Relaxed structures: WAg2Ni2

Biaxial strain was applied to WAg2Ni2 in the (001) plane. Positive strain is tensile. Indices refer to the conventional cell of the ordered crystal (C2/m). On the tetragonal axes of the simpler crystal in which Ni and Ag aren't told apart, (001) is of the type {110}. The atoms and the rest of the lattice relaxed, so that the only stress is the imposed one.

WAg2Ni2 (C2/m), -1% biaxial strain in the (001) plane, relaxed in r2SCAN (VASP):
{"group": "C2/m", "cell": {"a": 8.629, "b": 3.286, "c": 6.608, "beta": 130.74}, "sites": [["Ag", "4i", 0.0956, 0.5, 0.4086], ["Ni", "4i", 0.2305, 0, 0.8489], ["W", "2a", 0, 0, 0]]}

WAg2Ni2 (C2/m), -1% biaxial strain in the (001) plane, relaxed in PBEsol (VASP):
{"group": "C2/m", "cell": {"a": 8.52, "b": 3.36, "c": 6.395, "beta": 131.14}, "sites": [["Ag", "4i", 0.1881, 0, 0.5912], ["Ni", "4i", 0.118, 0.5, 0.8457], ["W", "2a", 0, 0, 0]]}

WAg2Ni2 (C2/m), -2% biaxial strain in the (001) plane, relaxed in r2SCAN (VASP):
{"group": "C2/m", "cell": {"a": 8.543, "b": 3.252, "c": 6.62, "beta": 129.15}, "sites": [["Ag", "4i", 0.0947, 0.5, 0.4053], ["Ni", "4i", 0.2295, 0, 0.8481], ["W", "2a", 0, 0, 0]]}

WAg2Ni2 (C2/m), -2% biaxial strain in the (001) plane, relaxed in PBEsol (VASP):
{"group": "C2/m", "cell": {"a": 8.434, "b": 3.326, "c": 6.469, "beta": 130.59}, "sites": [["Ag", "4i", 0.0962, 0.5, 0.4066], ["Ni", "4i", 0.227, 0, 0.8453], ["W", "2a", 0, 0, 0]]}

WAg2Ni2 (C2/m), -3% biaxial strain in the (001) plane, relaxed in r2SCAN (VASP) (doubtful):
{"group": "C2/m", "cell": {"a": 8.457, "b": 3.219, "c": 6.644, "beta": 127.5}, "sites": [["Ag", "4i", 0.0937, 0.5, 0.4015], ["Ni", "4i", 0.2286, 0, 0.8474], ["W", "2a", 0, 0, 0]]}

WAg2Ni2 (C2/m), -3% biaxial strain in the (001) plane, relaxed in PBEsol (VASP):
{"group": "C2/m", "cell": {"a": 8.348, "b": 3.292, "c": 6.483, "beta": 129.11}, "sites": [["Ag", "4i", 0.0953, 0.5, 0.4036], ["Ni", "4i", 0.2264, 0, 0.8449], ["W", "2a", 0, 0, 0]]}

WAg2Ni2 (C2/m), -3% biaxial strain in the (001) plane, other dimensions held, relaxed in r2SCAN (VASP):
{"group": "C2/m", "cell": {"a": 8.455, "b": 3.219, "c": 6.43, "beta": 130.32}, "sites": [["Ag", "4i", 0.1861, 0, 0.5903], ["Ni", "4i", 0.118, 0.5, 0.8435], ["W", "2a", 0, 0, 0]]}

WAg2Ni2 (C2/m), -3% biaxial strain in the (001) plane, other dimensions held, relaxed in PBEsol (VASP):
{"group": "C2/m", "cell": {"a": 8.349, "b": 3.292, "c": 6.254, "beta": 130.74}, "sites": [["Ag", "4i", 0.1876, 0, 0.5907], ["Ni", "4i", 0.1174, 0.5, 0.8409], ["W", "2a", 0, 0, 0]]}
